Relaxed structures: TaCu

Films of TaCu with (11-20) faces were cut to different thicknesses. Each has the bulk's composition, and bare surfaces. Indices refer to the conventional cell of the ordered crystal (R-3m). On the cubic axes of the simpler crystal in which Ta and Cu aren't told apart, (11-20) is of the type {110}. The in-plane lattice was held at the bulk's, and all atoms relaxed.

The (11-20) surface of TaCu (R-3m), 5.6 Å film, relaxed in PBE (GPAW):
8
Lattice="4.9017 -0.0018 0 -1.6022 4.5846 0 0 0 17.2017" pbc="T T F"
Ta 2.451 -0.001 6.651
Cu -0.801 2.292 6.898
Cu 0 0 7.642
Ta 1.65 2.291 7.888
Ta 2.451 -0.001 9.314
Cu -0.801 2.292 9.56
Cu 0 0 10.304
Ta 1.65 2.291 10.551

The (11-20) surface of TaCu (R-3m), 7.0 Å film, relaxed in PBE (GPAW):
10
Lattice="4.9017 -0.0018 0 -1.6022 4.5846 0 0 0 18.6023" pbc="T T F"
Ta 2.451 -0.001 6.631
Cu -0.801 2.292 6.778
Cu 0 0 7.821
Ta 1.65 2.291 7.861
Ta 2.451 -0.001 9.301
Cu -0.801 2.292 9.301
Ta 1.65 2.291 10.742
Cu 0 0 10.781
Cu -0.801 2.292 11.825
Ta 2.451 -0.001 11.971

The (11-20) surface of TaCu (R-3m), 8.4 Å film, relaxed in PBE (GPAW):
12
Lattice="4.9017 -0.0018 0 -1.6022 4.5846 0 0 0 20.0028" pbc="T T F"
Ta 2.451 -0.001 6.626
Cu -0.801 2.292 6.839
Cu 0 0 7.807
Ta 1.65 2.291 7.877
Ta 2.451 -0.001 9.269
Cu -0.801 2.292 9.443
Cu 0 0 10.559
Ta 1.65 2.291 10.734
Ta 2.451 -0.001 12.125
Cu -0.801 2.292 12.196
Cu 0 0 13.164
Ta 1.65 2.291 13.377

The (11-20) surface of TaCu (R-3m), 9.8 Å film, relaxed in PBE (GPAW):
14
Lattice="4.9017 -0.0018 0 -1.6022 4.5846 0 0 0 21.4034" pbc="T T F"
Ta 2.451 -0.001 6.653
Cu -0.801 2.292 6.822
Cu 0 0 7.831
Ta 1.65 2.291 7.841
Ta 2.451 -0.001 9.293
Cu -0.801 2.292 9.401
Cu 0 0 10.702
Ta 1.65 2.291 10.702
Cu -0.801 2.292 12.003
Ta 2.451 -0.001 12.11
Cu 0 0 13.573
Ta 1.65 2.291 13.562
Cu -0.801 2.292 14.581
Ta 2.451 -0.001 14.75
